Computed properties of Hf3Rh2CoAl3 (P-62m)

Hf3Rh2CoAl3 was derived from Hf3Rh2PdAl3 (P-62m) by replacing Pd by Co.

How was it computed?
We optimised the atoms and lattice with plane-wave r2SCAN in VASP, keeping the symmetry. For comparison we relaxed it with the machine-learned potential SevenNet-0.

Computing times, on virtual CPUs of a shared Intel Xeon server
Method | k-points | One run
r2SCAN (VASP) | 5×5×9 | 3.6 min on 2 CPUs
MS-B86bl (VASP) | 5×5×9 | 6.4 min on 2 CPUs
SCAN (VASP) | 5×5×9 | 13 min on 1 CPU
SevenNet-0 | n/a | under 1 s on 1 CPU
One run is the wall time to compute the 9-atom cell from scratch, at fixed geometry with those k-points, plus any analysis of its bands, orbitals and charges, which differs between methods.

The properties listed below are for a state with no moment on Co. The density of states is a broadened average over interpolated bands, and can be 20% or more from the value at the Fermi level itself.

What does the calculation predict?
Formation energy (eV/atom): r2SCAN gives −0.784, SevenNet-0 gives −0.803
Volume per atom (Å³): r2SCAN gives 16.21, SevenNet-0 gives 16.38
Bulk modulus (GPa): SevenNet-0 gives 148
Density of states at E_F (states/eV per atom): r2SCAN gives 0.65

It has no band gap in r2SCAN.

What is known of its stability?
At 0 K, SevenNet-0 finds no imaginary vibration in a supercell of 36 atoms.

Where are the atoms?
The crystal is hexagonal, P-62m (No. 189), with a = 6.926 Å, c = 3.512 Å. Its sites are Al 3g (0, 0.7573, 1/2); Rh 2d (1/3, 2/3, 1/2); Co 1a (0, 0, 0); Hf 3f (0, 0.4041, 0).